Relaxed structures: MnFePt2Ni2

In MnFePt2Ni2, every Fe atom was replaced by Co, Ru or Pd. Each began in the structure of MnFePt2Ni2, and the atoms and the lattice relaxed within its symmetry.

MnPdPt2Ni2 (P2/m), held on the lattice of MnFePt2Ni2, spin-polarized, relaxed in PBEsol (VASP):
{"group": "P2/m", "cell": {"a": 4.417, "b": 2.66, "c": 6.344, "beta": 92.57}, "sites": [["Mn", "1d", 0.5, 0, 0], ["Ni", "2n", 0.3166, 0.5, 0.676], ["Pd", "1b", 0, 0.5, 0], ["Pt", "2m", 0.1964, 0, 0.3412]]}
